Relaxed structures: LiHg

A uniaxial stress strained LiHg along [110]. Positive strain is tensile. The atoms and the rest of the lattice relaxed, so that the only stress is the imposed one.

LiHg (Pm-3m), relaxed in PBEsol (GPAW):
{"group": "Pm-3m", "cell": {"a": 3.273}, "sites": [["Hg", "1a", 0, 0, 0], ["Li", "1b", 0.5, 0.5, 0.5]]}

LiHg (Pm-3m), relaxed in rVV10 (VASP):
{"group": "Pm-3m", "cell": {"a": 3.365}, "sites": [["Hg", "1a", 0, 0, 0], ["Li", "1b", 0.5, 0.5, 0.5]]}

LiHg (Pm-3m), relaxed in r2SCAN (GPAW):
{"group": "Pm-3m", "cell": {"a": 3.311}, "sites": [["Hg", "1a", 0, 0, 0], ["Li", "1b", 0.5, 0.5, 0.5]]}

LiHg (Pm-3m), relaxed in PBE (SIESTA):
{"group": "Pm-3m", "cell": {"a": 3.255}, "sites": [["Hg", "1a", 0, 0, 0], ["Li", "1b", 0.5, 0.5, 0.5]]}

LiHg (Pm-3m), -1.5% uniaxial strain along [110], relaxed in PBEsol (GPAW):
{"group": "Cmmm", "cell": {"a": 4.56, "b": 4.595, "c": 3.337}, "sites": [["Hg", "2a", 0, 0, 0], ["Li", "2c", 0, 0.5, 0.5]]}

LiHg (Pm-3m), -0.75% uniaxial strain along [110], relaxed in PBEsol (GPAW):
{"group": "Cmmm", "cell": {"a": 4.595, "b": 4.606, "c": 3.311}, "sites": [["Hg", "2a", 0, 0, 0], ["Li", "2c", 0, 0.5, 0.5]]}

LiHg (Pm-3m), +0.75% uniaxial strain along [110], relaxed in PBEsol (GPAW):
{"group": "Cmmm", "cell": {"a": 4.645, "b": 4.664, "c": 3.246}, "sites": [["Hg", "2a", 0, 0, 0], ["Li", "2c", 0, 0.5, 0.5]]}

LiHg (Pm-3m), +0.75% uniaxial strain along [110], relaxed in rVV10 (VASP):
{"group": "Cmmm", "cell": {"a": 4.777, "b": 4.795, "c": 3.335}, "sites": [["Hg", "2a", 0, 0, 0], ["Li", "2c", 0, 0.5, 0.5]]}

LiHg (Pm-3m), +0.75% uniaxial strain along [110], relaxed in PBE (SIESTA):
{"group": "Cmmm", "cell": {"a": 4.616, "b": 4.638, "c": 3.234}, "sites": [["Hg", "2a", 0, 0, 0], ["Li", "2c", 0, 0.5, 0.5]]}

LiHg (Pm-3m), +1.5% uniaxial strain along [110], relaxed in PBEsol (GPAW):
{"group": "Cmmm", "cell": {"a": 4.684, "b": 4.699, "c": 3.196}, "sites": [["Hg", "2a", 0, 0, 0], ["Li", "2c", 0, 0.5, 0.5]]}

LiHg (Pm-3m), +1.5% uniaxial strain along [110], relaxed in rVV10 (VASP):
{"group": "Cmmm", "cell": {"a": 4.806, "b": 4.83, "c": 3.294}, "sites": [["Hg", "2a", 0, 0, 0], ["Li", "2c", 0, 0.5, 0.5]]}

LiHg (Pm-3m), +1.5% uniaxial strain along [110], relaxed in r2SCAN (GPAW):
{"group": "Cmmm", "cell": {"a": 4.743, "b": 4.752, "c": 3.229}, "sites": [["Hg", "2a", 0, 0, 0], ["Li", "2c", 0, 0.5, 0.5]]}

LiHg (Pm-3m), +1.5% uniaxial strain along [110], other dimensions held, relaxed in PBEsol (GPAW):
{"group": "Cmmm", "cell": {"a": 4.629, "b": 4.699, "c": 3.273}, "sites": [["Hg", "2a", 0, 0, 0], ["Li", "2c", 0, 0.5, 0.5]]}

LiHg (Pm-3m), +1.5% uniaxial strain along [110], other dimensions held, relaxed in rVV10 (VASP):
{"group": "Cmmm", "cell": {"a": 4.759, "b": 4.83, "c": 3.365}, "sites": [["Hg", "2a", 0, 0, 0], ["Li", "2c", 0, 0.5, 0.5]]}

LiHg (Pm-3m), +1.5% uniaxial strain along [110], other dimensions held, relaxed in PBE (SIESTA):
{"group": "Cmmm", "cell": {"a": 4.604, "b": 4.673, "c": 3.255}, "sites": [["Hg", "2a", 0, 0, 0], ["Li", "2c", 0, 0.5, 0.5]]}
